Relaxed structures: ScHI2

In ScHI2, a fraction x of the Sc atoms was replaced by Y. Every composition used one cell of 12 atoms with 3 of these sites, and the atoms and the lattice relaxed.

ScHI2 (R3m), relaxed in r2SCAN+D3(BJ):
{"group": "R3m", "cell": {"a": 3.8, "c": 22.748}, "sites": [["H", "3a", 0, 0, 0.3333], ["I", "3a", 0, 0, 0.5783], ["I", "3a", 0, 0, 0.755], ["Sc", "3a", 0, 0, 0]]}

ScHI2 (R3m), relaxed in rVV10:
{"group": "R3m", "cell": {"a": 3.835, "c": 22.704}, "sites": [["H", "3a", 0, 0, 0.3333], ["I", "3a", 0, 0, 0.5767], ["I", "3a", 0, 0, 0.7566], ["Sc", "3a", 0, 0, 0.0001]]}

ScHI2 (started in R3m), relaxed in HSE06+D3(BJ):
{"group": "Cm", "cell": {"a": 6.471, "b": 3.736, "c": 7.639, "beta": 106.42}, "sites": [["H", "2a", 0.1667, 0.5, 0.0001], ["I", "2a", 0.2425, 0, 0.728], ["I", "2a", 0.4241, 0, 0.272], ["Sc", "2a", 0.4999, 0.5, 0.9998]]}

YSc2H3I6 (Cm), relaxed in r2SCAN+D3(BJ):
{"group": "Cm", "cell": {"a": 6.689, "b": 11.588, "c": 7.963, "beta": 106.25}, "sites": [["H", "2a", 0.3455, 0, 0.0001], ["H", "4b", 0.3271, 0.3274, 0.9999], ["I", "2a", 0.0701, 0.5, 0.7322], ["I", "2a", 0.2489, 0.5, 0.2682], ["I", "4b", 0.0812, 0.1702, 0.7323], ["I", "4b", 0.2594, 0.1703, 0.2676], ["Sc", "4b", 0.0001, 0.3334, 0.0001], ["Y", "2a", 0.4999, 0.5, 0.0001]]}

YSc2H3I6 (Cm), relaxed in rVV10:
{"group": "Cm", "cell": {"a": 6.745, "b": 11.684, "c": 7.946, "beta": 106.42}, "sites": [["H", "2a", 0.1541, 0.5, 0.9999], ["H", "4b", 0.1731, 0.1728, 0.0001], ["I", "2a", 0.2492, 0, 0.7265], ["I", "2a", 0.4315, 0, 0.2729], ["I", "4b", 0.239, 0.3298, 0.7274], ["I", "4b", 0.4205, 0.3299, 0.2728], ["Sc", "4b", 0.4999, 0.1666, 0.9998], ["Y", "2a", 0.0001, 0, 0.9999]]}

YSc2H3I6 (Cm), relaxed in HSE06+D3(BJ):
{"group": "Cm", "cell": {"a": 6.579, "b": 11.396, "c": 7.702, "beta": 106.54}, "sites": [["H", "2a", 0.3455, 0, 0.0001], ["H", "4b", 0.3271, 0.3273, 0.9998], ["I", "2a", 0.0673, 0.5, 0.7251], ["I", "2a", 0.2512, 0.5, 0.2755], ["I", "4b", 0.0789, 0.1703, 0.7252], ["I", "4b", 0.2619, 0.1703, 0.2745], ["Sc", "4b", 0.0001, 0.3334, 0.0002], ["Y", "2a", 0.4999, 0.5, 0.0001]]}

Y2ScH3I6 (Cm), relaxed in rVV10:
{"group": "Cm", "cell": {"a": 6.847, "b": 11.859, "c": 8.003, "beta": 106.56}, "sites": [["H", "2a", 0.0151, 0, 0.0001], ["H", "4b", 0.4925, 0.1592, 0], ["I", "2a", 0.0688, 0.5, 0.7248], ["I", "2a", 0.2521, 0.5, 0.2757], ["I", "4b", 0.0778, 0.1636, 0.7241], ["I", "4b", 0.2617, 0.1637, 0.2757], ["Sc", "2a", 0.3333, 0, 0.9999], ["Y", "4b", 0.3333, 0.3333, 0.9998]]}

Y2ScH3I6 (Cm), relaxed in HSE06+D3(BJ):
{"group": "Cm", "cell": {"a": 6.685, "b": 11.578, "c": 7.769, "beta": 106.67}, "sites": [["H", "2a", 0.1522, 0.5, 0.9998], ["H", "4b", 0.1738, 0.1595, 0], ["I", "2a", 0.099, 0, 0.2767], ["I", "2a", 0.4146, 0.5, 0.7228], ["I", "4b", 0.0892, 0.3367, 0.2776], ["I", "4b", 0.404, 0.1634, 0.7227], ["Sc", "2a", 0.3334, 0, 0.0002], ["Y", "4b", 0.3333, 0.3333, 0.0002]]}

YHI2 (R3m), relaxed in r2SCAN+D3(BJ):
{"group": "R3m", "cell": {"a": 3.985, "c": 23.25}, "sites": [["H", "3a", 0, 0, 0.3333], ["I", "3a", 0, 0, 0.5759], ["I", "3a", 0, 0, 0.7575], ["Y", "3a", 0, 0, 0]]}

YHI2 (R3m), relaxed in rVV10:
{"group": "R3m", "cell": {"a": 4.012, "c": 23.125}, "sites": [["H", "3a", 0, 0, 0.3333], ["I", "3a", 0, 0, 0.574], ["I", "3a", 0, 0, 0.7594], ["Y", "3a", 0, 0, 0.0001]]}

YHI2 (started in R3m), relaxed in HSE06+D3(BJ):
{"group": "Cm", "cell": {"a": 6.791, "b": 3.921, "c": 7.82, "beta": 106.84}, "sites": [["H", "2a", 0.1667, 0.5, 0.0001], ["I", "2a", 0.24, 0, 0.7203], ["I", "2a", 0.4266, 0, 0.2797], ["Y", "2a", 0.4999, 0.5, 0.9998]]}
